Magnetic moments of Gd3PbVO8 (Cmcm)

The starting structure is that of La3PbVO8 (Cmcm), with La replaced by Gd.

Method
VASP relaxed the atoms and the lattice in PBE+U, with PBE PAW potentials (O, V_pv, Gd, Pb_d), a 520 eV cutoff, Gaussian smearing of 0.05 eV, U = 3.25 eV on V d, U = 6 eV on Gd f and 4×4×3 k-points along the computed cell's own vectors. The spins are collinear and spin–orbit coupling is left out, so no moment has an orbital part. An atom's moment is the part within a sphere round it, so the atoms' moments needn't add up to the cell's. In a test, a search of spin orders like the one below ended with antiparallel spins for three in four known antiferromagnets, and with parallel ones for seven in eight ferromagnets.

Computing times, on virtual CPUs of a shared server
Method | k-points | Work | Runs | Total CPU time
PBE+U (VASP) | 4×4×3 | 1 cell of 26 atoms, relaxed | 5 | 20 h
A total includes any relaxation, mostly from another method's geometry, and further runs for band edges, spin states, other properties or references, whose cells and meshes can differ.

The PBE+U formation energy is against the pure elements, each relaxed by the same method but with no U on V. It includes the fitted corrections of Wang et al. (2021) that the Materials Project uses: −0.687 eV for each O and −1.700 eV for each V. In a test on known compounds, such values lay typically 0.05 eV per atom from measured enthalpies, and over 0.18 in one case of ten. It doesn't show whether the crystal is stable against other compounds.

Structure
The crystal is orthorhombic (Cmcm). Its 26-atom cell in fractional coordinates:
a, b, c = 9.423, 9.423, 7.612 Å; α, β, γ = 90°, 90°, 144.5°
O 0.7483 0.2517 0.9296
O 0.2517 0.7483 0.4296
O 0.2517 0.7483 0.0704
O 0.7483 0.2517 0.5704
O 0.2454 0.2454 0
O 0.7546 0.7546 0.5
O 0.7546 0.7546 0
O 0.2454 0.2454 0.5
O 0.865 0.6373 0.25
O 0.135 0.3627 0.75
O 0.6373 0.865 0.75
O 0.3627 0.135 0.25
O 0.3832 0.1229 0.75
O 0.6168 0.8771 0.25
O 0.1229 0.3832 0.25
O 0.8771 0.6168 0.75
V 0.69 0.31 0.75
V 0.31 0.69 0.25
Gd 0.5115 0.4885 0.25
Gd 0.4885 0.5115 0.75
Gd 0.0994 0.9006 0.0127
Gd 0.9006 0.0994 0.5127
Gd 0.9006 0.0994 0.9873
Gd 0.0994 0.9006 0.4873
Pb 0.711 0.289 0.25
Pb 0.289 0.711 0.75

Spin moments in μB, in the same order of atoms:
PBE+U: 0.00 0.00 0.00 0.00 0.00 0.00 0.00 0.00 −0.01 0.01 0.01 −0.01 0.00 0.00 0.00 0.00 0.00 0.00 6.84 −6.84 6.84 6.84 −6.84 −6.84 0.00 0.00

Results
Net spin moment of the 26-atom cell: PBE+U gives 0.00 μB
Formation energy: PBE+U gives −3.164 eV/atom
Volume: PBE+U gives 15.10 Å³ per atom

In PBE+U the state given has antiparallel spins that cancel, and a gap at the computed k-points. Its spins started with sizes of 7 μB on Gd. The crystal was first relaxed from a start with parallel spins, and two other patterns of signs were then tried at that geometry. The lower lay 1 meV per atom of Gd below the first state, so it was relaxed in its turn and is the one given. The first had parallel spins, with a net moment of 42.00 μB for this cell. So small a difference leaves the true order open. The relaxation kept the symmetry of the atoms and their starting spins. Any distortions of under 0.02 Å were then averaged out.